Relaxed structures: SbAlO3

Hydrostatic pressure was applied to SbAlO3. The atoms and the lattice relaxed at each pressure.

SbAlO3 (P4mm), unstable to distortion according to a learned potential, relaxed in LDA (GPAW):
{"group": "P4mm", "cell": {"a": 3.551, "c": 4.382}, "sites": [["Al", "1a", 0, 0, 0.4667], ["O", "1a", 0, 0, 0.8673], ["O", "2c", 0, 0.5, 0.3369], ["Sb", "1b", 0.5, 0.5, 0.0343]]}

SbAlO3 (P4mm), at 0.5 GPa, relaxed in rev-vdW-DF2 (VASP):
{"group": "P4mm", "cell": {"a": 3.589, "c": 4.459}, "sites": [["Al", "1a", 0, 0, 0.4671], ["O", "1a", 0, 0, 0.8633], ["O", "2c", 0, 0.5, 0.3389], ["Sb", "1b", 0.5, 0.5, 0.0338]]}

SbAlO3 (P4mm), at 0.5 GPa, relaxed in LDA (GPAW):
{"group": "P4mm", "cell": {"a": 3.55, "c": 4.366}, "sites": [["Al", "1a", 0, 0, 0.4661], ["O", "1a", 0, 0, 0.8682], ["O", "2c", 0, 0.5, 0.3371], ["Sb", "1b", 0.5, 0.5, 0.0335]]}

SbAlO3 (P4mm), at 1 GPa, relaxed in rev-vdW-DF2 (VASP):
{"group": "P4mm", "cell": {"a": 3.587, "c": 4.443}, "sites": [["Al", "1a", 0, 0, 0.4666], ["O", "1a", 0, 0, 0.8642], ["O", "2c", 0, 0.5, 0.3391], ["Sb", "1b", 0.5, 0.5, 0.033]]}

SbAlO3 (P4mm), at 1 GPa, relaxed in LDA (GPAW):
{"group": "P4mm", "cell": {"a": 3.549, "c": 4.35}, "sites": [["Al", "1a", 0, 0, 0.4655], ["O", "1a", 0, 0, 0.8691], ["O", "2c", 0, 0.5, 0.3374], ["Sb", "1b", 0.5, 0.5, 0.0327]]}

SbAlO3 (P4mm), at 2 GPa, relaxed in rev-vdW-DF2 (VASP):
{"group": "P4mm", "cell": {"a": 3.584, "c": 4.41}, "sites": [["Al", "1a", 0, 0, 0.4655], ["O", "1a", 0, 0, 0.866], ["O", "2c", 0, 0.5, 0.3396], ["Sb", "1b", 0.5, 0.5, 0.0313]]}

SbAlO3 (P4mm), at 2 GPa, relaxed in LDA (GPAW):
{"group": "P4mm", "cell": {"a": 3.547, "c": 4.317}, "sites": [["Al", "1a", 0, 0, 0.4643], ["O", "1a", 0, 0, 0.8709], ["O", "2c", 0, 0.5, 0.3379], ["Sb", "1b", 0.5, 0.5, 0.031]]}
